Relaxed structures: Cu2ZnSiS4

Biaxial strain was applied to Cu2ZnSiS4 in the (001) plane. Positive strain is tensile. The atoms and the rest of the lattice relaxed, so that the only stress is the imposed one.

Cu2ZnSiS4 (Pc), -1.5% biaxial strain in the (001) plane, relaxed in HSE06 (VASP):
{"group": "Pc", "cell": {"a": 6.05, "b": 6.311, "c": 9.662, "beta": 128.69}, "sites": [["Cu", "2a", 0.0002, 0.1539, 0.9988], ["Cu", "2a", 0.2448, 0.327, 0.7487], ["S", "2a", 0.1524, 0.1809, 0.5], ["S", "2a", 0.3769, 0.325, 0.2609], ["S", "2a", 0.6154, 0.1441, 0.9936], ["S", "2a", 0.8521, 0.3227, 0.7334], ["Si", "2a", 0.5009, 0.1732, 0.497], ["Zn", "2a", 0.746, 0.3243, 0.2445]]}

Cu2ZnSiS4 (Pc), -1.5% biaxial strain in the (001) plane, relaxed in PBEsol (VASP):
{"group": "Pc", "cell": {"a": 5.984, "b": 6.238, "c": 9.529, "beta": 128.87}, "sites": [["Cu", "2a", 0.2443, 0.3281, 0.7488], ["Cu", "2a", 0.9995, 0.1555, 0.9981], ["S", "2a", 0.1491, 0.1776, 0.5023], ["S", "2a", 0.3702, 0.3284, 0.2548], ["S", "2a", 0.6176, 0.1498, 0.9916], ["S", "2a", 0.8616, 0.3233, 0.7396], ["Si", "2a", 0.5012, 0.1724, 0.497], ["Zn", "2a", 0.7453, 0.3246, 0.2447]]}

Cu2ZnSiS4 (Pc), -3% biaxial strain in the (001) plane, relaxed in HSE06 (VASP):
{"group": "Pc", "cell": {"a": 5.958, "b": 6.215, "c": 9.708, "beta": 127.76}, "sites": [["Cu", "2a", 0.0018, 0.1537, 0.9993], ["Cu", "2a", 0.247, 0.3267, 0.7485], ["S", "2a", 0.1491, 0.186, 0.4997], ["S", "2a", 0.3775, 0.3209, 0.2623], ["S", "2a", 0.6135, 0.1507, 0.9936], ["S", "2a", 0.85, 0.3179, 0.732], ["Si", "2a", 0.5015, 0.1718, 0.4969], ["Zn", "2a", 0.7484, 0.3246, 0.2445]]}

Cu2ZnSiS4 (Pc), -3% biaxial strain in the (001) plane, relaxed in PBEsol (VASP):
{"group": "Pc", "cell": {"a": 5.893, "b": 6.143, "c": 9.561, "beta": 127.99}, "sites": [["Cu", "2a", 0.0013, 0.1548, 0.9984], ["Cu", "2a", 0.2459, 0.3287, 0.7487], ["S", "2a", 0.1464, 0.1833, 0.5022], ["S", "2a", 0.3702, 0.3234, 0.2556], ["S", "2a", 0.6159, 0.1562, 0.9915], ["S", "2a", 0.8593, 0.3184, 0.7387], ["Si", "2a", 0.5021, 0.171, 0.4969], ["Zn", "2a", 0.7477, 0.3247, 0.2448]]}

Cu2ZnSiS4 (Pc), -3% biaxial strain in the (001) plane, relaxed in r2SCAN (VASP):
{"group": "Pc", "cell": {"a": 5.926, "b": 6.177, "c": 9.62, "beta": 127.97}, "sites": [["Cu", "2a", 0.0012, 0.156, 0.9991], ["Cu", "2a", 0.2457, 0.3284, 0.7482], ["S", "2a", 0.1477, 0.1831, 0.501], ["S", "2a", 0.3744, 0.3226, 0.259], ["S", "2a", 0.6148, 0.1535, 0.9923], ["S", "2a", 0.8557, 0.3184, 0.7357], ["Si", "2a", 0.5016, 0.1711, 0.4971], ["Zn", "2a", 0.7478, 0.3251, 0.2445]]}

Cu2ZnSiS4 (Pc), -4.5% biaxial strain in the (001) plane, relaxed in HSE06 (VASP):
{"group": "Pc", "cell": {"a": 5.865, "b": 6.119, "c": 9.759, "beta": 126.82}, "sites": [["Cu", "2a", 0.0035, 0.152, 0.0001], ["Cu", "2a", 0.249, 0.3278, 0.748], ["S", "2a", 0.1459, 0.1925, 0.4994], ["S", "2a", 0.378, 0.315, 0.2635], ["S", "2a", 0.611, 0.1587, 0.9934], ["S", "2a", 0.8477, 0.3113, 0.7308], ["Si", "2a", 0.5023, 0.1695, 0.4969], ["Zn", "2a", 0.7513, 0.326, 0.2446]]}

Cu2ZnSiS4 (Pc), -4.5% biaxial strain in the (001) plane, relaxed in PBEsol (VASP):
{"group": "Pc", "cell": {"a": 5.802, "b": 6.048, "c": 9.607, "beta": 127.05}, "sites": [["Cu", "2a", 0.0028, 0.1519, 0.9987], ["Cu", "2a", 0.2477, 0.3313, 0.7486], ["S", "2a", 0.1438, 0.1915, 0.5021], ["S", "2a", 0.3702, 0.316, 0.2564], ["S", "2a", 0.6134, 0.1647, 0.9914], ["S", "2a", 0.8568, 0.3108, 0.7379], ["Si", "2a", 0.5031, 0.1682, 0.4968], ["Zn", "2a", 0.7508, 0.3269, 0.2449]]}

Cu2ZnSiS4 (Pc), -4.5% biaxial strain in the (001) plane, relaxed in r2SCAN (VASP):
{"group": "Pc", "cell": {"a": 5.834, "b": 6.082, "c": 9.664, "beta": 127.02}, "sites": [["Cu", "2a", 0.0018, 0.1539, 0.9989], ["Cu", "2a", 0.2479, 0.3298, 0.7483], ["S", "2a", 0.1452, 0.1899, 0.5011], ["S", "2a", 0.3744, 0.3163, 0.2597], ["S", "2a", 0.6125, 0.1613, 0.9924], ["S", "2a", 0.8531, 0.312, 0.7344], ["Si", "2a", 0.5024, 0.169, 0.4968], ["Zn", "2a", 0.7516, 0.326, 0.2452]]}

Cu2ZnSiS4 (Pc), -4.5% biaxial strain in the (001) plane, other dimensions held, relaxed in HSE06 (VASP):
{"group": "Pc", "cell": {"a": 5.865, "b": 6.119, "c": 9.472, "beta": 128.2}, "sites": [["Cu", "2a", 0.003, 0.1568, 0.9984], ["Cu", "2a", 0.2457, 0.3271, 0.7494], ["S", "2a", 0.1487, 0.1835, 0.501], ["S", "2a", 0.3738, 0.3239, 0.2589], ["S", "2a", 0.6162, 0.1506, 0.9927], ["S", "2a", 0.8539, 0.3204, 0.7354], ["Si", "2a", 0.5012, 0.1719, 0.4969], ["Zn", "2a", 0.7463, 0.3237, 0.2442]]}

Cu2ZnSiS4 (Pc), -4.5% biaxial strain in the (001) plane, other dimensions held, relaxed in PBEsol (VASP):
{"group": "Pc", "cell": {"a": 5.802, "b": 6.048, "c": 9.336, "beta": 128.41}, "sites": [["Cu", "2a", 0.0017, 0.1553, 0.9976], ["Cu", "2a", 0.245, 0.3294, 0.7498], ["S", "2a", 0.1466, 0.1825, 0.503], ["S", "2a", 0.3679, 0.3257, 0.2529], ["S", "2a", 0.6182, 0.1556, 0.9911], ["S", "2a", 0.8619, 0.3214, 0.7412], ["Si", "2a", 0.5022, 0.1714, 0.4969], ["Zn", "2a", 0.7454, 0.3237, 0.2443]]}

Cu2ZnSiS4 (Pc), -4.5% biaxial strain in the (001) plane, other dimensions held, relaxed in r2SCAN (VASP):
{"group": "Pc", "cell": {"a": 5.834, "b": 6.082, "c": 9.396, "beta": 128.32}, "sites": [["Cu", "2a", 0.0009, 0.1578, 0.9979], ["Cu", "2a", 0.2455, 0.3288, 0.7492], ["S", "2a", 0.1473, 0.1814, 0.5018], ["S", "2a", 0.3714, 0.3247, 0.256], ["S", "2a", 0.6169, 0.1538, 0.9921], ["S", "2a", 0.8589, 0.3203, 0.7382], ["Si", "2a", 0.5013, 0.1711, 0.4969], ["Zn", "2a", 0.7466, 0.3251, 0.2448]]}
